Relaxed structures: VNbO4

Biaxial strain was applied to VNbO4 in the (100) plane. Positive strain is tensile. The atoms and the rest of the lattice relaxed, so that the only stress is the imposed one.

VNbO4 (I-4m2), -0.5% biaxial strain in the (100) plane, spin-polarized, relaxed in PBEsol (VASP):
{"group": "Imm2", "cell": {"a": 3.839, "b": 3.876, "c": 9.587}, "sites": [["Nb", "2b", 0, 0.5, 0.0015], ["O", "2a", 0, 0, 0.0394], ["O", "2a", 0, 0, 0.4601], ["O", "2b", 0, 0.5, 0.2087], ["O", "2b", 0, 0.5, 0.7907], ["V", "2a", 0, 0, 0.2496]]}

VNbO4 (I-4m2), +0.5% biaxial strain in the (100) plane, spin-polarized, relaxed in PBEsol (VASP):
{"group": "Imm2", "cell": {"a": 3.84, "b": 3.877, "c": 9.683}, "sites": [["Nb", "2a", 0, 0, 0.0014], ["O", "2a", 0, 0, 0.207], ["O", "2a", 0, 0, 0.7926], ["O", "2b", 0, 0.5, 0.0405], ["O", "2b", 0, 0.5, 0.4591], ["V", "2b", 0, 0.5, 0.2495]]}

VNbO4 (I-4m2), +1% biaxial strain in the (100) plane, spin-polarized, relaxed in PBEsol (VASP):
{"group": "Imm2", "cell": {"a": 3.823, "b": 3.897, "c": 9.731}, "sites": [["Nb", "2a", 0, 0, 0.0026], ["O", "2a", 0, 0, 0.2062], ["O", "2a", 0, 0, 0.7933], ["O", "2b", 0, 0.5, 0.0407], ["O", "2b", 0, 0.5, 0.4583], ["V", "2b", 0, 0.5, 0.2489]]}

VNbO4 (I-4m2), +1% biaxial strain in the (100) plane, other dimensions held, spin-polarized, relaxed in PBEsol (VASP):
{"group": "Imm2", "cell": {"a": 3.858, "b": 3.897, "c": 9.731}, "sites": [["Nb", "2a", 0, 0, 0.0013], ["O", "2a", 0, 0, 0.206], ["O", "2a", 0, 0, 0.7937], ["O", "2b", 0, 0.5, 0.0406], ["O", "2b", 0, 0.5, 0.4589], ["V", "2b", 0, 0.5, 0.2494]]}
